Relaxed structures: Sr2AgGe2

One point defect at a time was put into Sr2AgGe2: Ag vacancy; Ge interstitial; C interstitial. The perfect cell has 30 atoms. Its lattice was held, and the atoms relaxed.

Sr2AgGe2 (C2/m), relaxed in PBEsol:
{"group": "C2/m", "cell": {"a": 11.13, "b": 4.629, "c": 11.247, "beta": 119.36}, "sites": [["Ag", "4i", 0.2337, 0, 0.8441], ["Ge", "4i", 0.0123, 0, 0.3914], ["Ge", "4i", 0.1306, 0, 0.0594], ["Sr", "4i", 0.025, 0.5, 0.8324], ["Sr", "4i", 0.1924, 0.5, 0.6078]]}

A neutral Ag vacancy in Sr2AgGe2 (C2/m), 30-atom cell, relaxed in PBEsol:
29
Lattice="5.5647 -6.9431 -0.0725 -5.5647 -6.9431 0.0725 -5.6422 0 -9.7291" pbc="T T T"
Ge -1.207 -6.943 -9.203
Ge -6.647 -9.349 -9.077
Ge -6.647 -4.537 -9.077
Sr -4.243 -11.727 -8.167
Ag -2.125 -9.226 -8.23
Ag -2.125 -4.66 -8.23
Sr -4.243 -2.159 -8.167
Sr -4.494 -6.943 -8.077
Sr -6.851 -9.276 -5.871
Ge -3.578 -9.268 -5.948
Sr -1.27 -6.943 -5.94
Ge 1.993 -6.943 -5.881
Sr -6.851 -4.611 -5.871
Ge -3.578 -4.618 -5.948
Sr -4.369 -6.943 -3.852
Ge -2.082 -9.251 -3.831
Sr 1.178 -9.249 -3.841
Ge -2.082 -4.636 -3.831
Sr 1.178 -4.638 -3.841
Ge -7.669 -6.943 -3.693
Sr -1.268 -11.562 -1.638
Ag -3.533 -9.241 -1.564
Ag -3.533 -4.645 -1.564
Sr -1.268 -2.324 -1.638
Sr -1.319 -6.943 -1.454
Ag 2.053 -6.943 -1.481
Ge -4.624 -6.943 -0.71
Ge 1.145 -9.305 -0.571
Ge 1.145 -4.581 -0.571

A neutral Ge interstitial in Sr2AgGe2 (C2/m), 30-atom cell, relaxed in PBEsol:
31
Lattice="5.5647 -6.9431 -0.0725 -5.5647 -6.9431 0.0725 -5.6422 0 -9.7291" pbc="T T T"
Ge -6.801 -9.247 -9.168
Ge -1.115 -6.943 -9.199
Ge -6.801 -4.639 -9.168
Sr -4.274 -6.943 -8.482
Ag -2.157 -9.229 -8.281
Ag -2.157 -4.657 -8.281
Sr -4.418 -11.519 -8.1
Sr -4.418 -2.367 -8.1
Ag -7.523 -6.943 -7.992
Sr -1.431 -11.345 -5.965
Ge 1.979 -6.943 -5.998
Sr -1.431 -2.541 -5.965
Ge -3.758 -9.104 -5.906
Ge -5.476 -6.943 -5.897
Sr -1.341 -6.943 -5.92
Ge -3.758 -4.782 -5.906
Sr 1.178 -9.285 -3.899
Ge -7.522 -6.943 -3.889
Sr 1.178 -4.601 -3.899
Ge -2.134 -9.197 -3.78
Ge -2.134 -4.69 -3.78
Sr -4.287 -6.943 -3.34
Ag 2.06 -6.943 -1.731
Sr -1.25 -11.568 -1.634
Sr -1.194 -6.943 -1.604
Sr -1.25 -2.318 -1.634
Ag -3.424 -9.255 -1.388
Ag -3.424 -4.631 -1.388
Ge 1.071 -9.316 -0.704
Ge 1.071 -4.57 -0.704
Ge -4.317 -6.943 -0.312

A neutral C interstitial in Sr2AgGe2 (C2/m), 30-atom cell, relaxed in PBEsol:
{"group": "C2/m", "cell": {"a": 11.13, "b": 13.886, "c": 11.247, "beta": 119.36}, "sites": [["Ag", "4i", 0.2326, 0.5, 0.3674], ["Ag", "8j", 0.2292, 0.1671, 0.3442], ["C", "2b", 0, 0.5, 0], ["Ge", "4i", 0.0175, 0.5, 0.8463], ["Ge", "4i", 0.1316, 0.5, 0.5583], ["Ge", "8j", 0.0168, 0.1697, 0.892], ["Ge", "8j", 0.1335, 0.1649, 0.5624], ["Sr", "4i", 0.0175, 0, 0.3295], ["Sr", "4i", 0.1821, 0, 0.1128], ["Sr", "8j", 0.02, 0.3262, 0.3401], ["Sr", "8j", 0.186, 0.3406, 0.1056]]}
